Relaxed structures: BaCl2

One point defect at a time was put into BaCl2: Cl vacancy (12-fold site); Ba vacancy. The perfect cell has 24 atoms. Its lattice was held, and the atoms relaxed.

A neutral Cl vacancy (12-fold site) in BaCl2 (Pnma), 24-atom cell, spin-polarized, relaxed in PBE (GPAW):
23
Lattice="-7.9649 4.8102 0 7.9649 4.8102 0 0 -4.8102 -9.5346" pbc="T T T"
Cl -5.151 -1.203 -8.822
Ba -2.006 -1.203 -8.456
Ba -2.037 3.608 -8.418
Cl 0.257 -3.462 -7.928
Cl 0.257 1.057 -7.928
Cl 4.185 1.133 -6.428
Cl -3.78 1.272 -6.428
Ba 1.966 -1.203 -5.979
Ba 2.049 3.608 -5.807
Cl -1.064 3.608 -5.481
Cl -1.2 -1.203 -5.448
Cl 1.152 1.173 -4.068
Cl 1.152 6.043 -4.068
Ba -2.003 1.223 -3.679
Ba -2.003 5.992 -3.679
Cl -4.115 3.608 -3.247
Cl 3.788 3.608 -3.155
Cl -0.216 3.608 -1.596
Cl -0.204 8.418 -1.514
Ba 1.974 1.256 -1.046
Ba 1.974 5.959 -1.046
Cl -2.89 6.047 -0.666
Cl 5.075 5.979 -0.666

A neutral Ba vacancy in BaCl2 (Pnma), 24-atom cell, spin-polarized, relaxed in PBE (GPAW):
23
Lattice="-7.9649 4.8102 0 7.9649 4.8102 0 0 -4.8102 -9.5346" pbc="T T T"
Cl -5.025 -1.504 -9.071
Cl 2.715 -1.21 -8.782
Ba -1.843 -1.16 -8.376
Ba -2.115 3.699 -8.352
Cl 0.328 -3.779 -7.975
Cl 0.204 1.313 -7.721
Cl -3.74 1.125 -6.453
Cl 4.33 1.202 -6.404
Ba 2.035 3.563 -5.884
Ba 2.076 -1.204 -5.755
Cl -1.046 -1.207 -5.41
Cl -1.12 3.581 -5.43
Cl 1.071 1.213 -4.127
Cl 1.336 5.968 -4.05
Ba -2.185 1.225 -3.584
Ba -1.737 6.014 -3.505
Cl 3.887 3.358 -3.28
Cl -4.052 3.871 -3.258
Cl -0.512 3.276 -1.642
Cl 7.267 4.111 -1.58
Ba 2.008 1.244 -1.224
Cl -2.821 6.031 -0.552
Cl 4.581 6.227 -0.518
